Crystal record: Mo7Ni3 (C2/m)

Mo7Ni3 was derived from Fe7Ni3 (C2/m) by replacing Fe by Mo.

The geometry is from PBEsol (420 eV cutoff) under symmetry constraints. Single-point runs followed with the hybrid HSE06.

Computing times, on virtual CPUs of a shared AMD EPYC server
Method | k-points | One run
PBEsol | 10×7×10 | 2.1 min on 1 CPU
HSE06 | 10×7×10 | 76 s on 16 CPUs
PBEsol+DMFT (w2dynamics) | 10×6×10 | not given
One run is the wall time to compute the 10-atom cell from scratch, at fixed geometry with those k-points, plus any analysis of its bands, orbitals and charges, which differs between methods. DMFT's k-points and times are for primitive cells, which can have fewer atoms, and one run covers its bands and all the iterations of its loop.

The properties listed below are for a state with no moment on Ni. HSE06 tends to make a metal's bands too wide and its moments too large, so a GGA is often nearer to measurement. The density of states is a broadened average over interpolated bands, and can be 20% or more from the value at the Fermi level itself.

The crystal is monoclinic, C2/m (No. 12), with a = 13.641 Å, b = 3.864 Å, c = 5.349 Å, β = 101.7°. Its sites are Mo 2a (0, 0, 0), 4i (0.2027, 0, 0.603), 4i (0.3942, 0, 0.210), 4i (0.5948, 0, 0.286); Ni 2c (0, 0, 1/2), 4i (0.2028, 0, 0.091).

Property | PBEsol | HSE06
Formation energy (eV/atom) | 0.085 | n/a
Volume per atom (Å³) | 13.80 | n/a
Density of states at E_F (states/eV per atom) | 0.79 | 0.61
Highest phonon at Γ (cm⁻¹) | 260 | n/a

It has no band gap in PBEsol, and the states at the Fermi level are mainly Mo d and Ni d. It has none in HSE06 either. r2SCAN in a DFT program has no result, as it relaxes the parent to another structure. The machine-learned potential SevenNet-l3i5 has no result, as it relaxes the crystal to another structure. Dynamical mean-field theory (PBEsol+DMFT in w2dynamics; U = 3.2 eV and J = 0.53 eV on Mo d; U = 8.5 eV and J = 0.93 eV on Ni d) describes the paramagnet at 600 K. Such results depend on U and J. The paramagnet is a Fermi liquid. It has a mass enhancement of 1.2 and no large unscreened d moment.

At 0 K, PBEsol finds no imaginary vibration at the zone centre. In PBEsol it is unstable against its elements.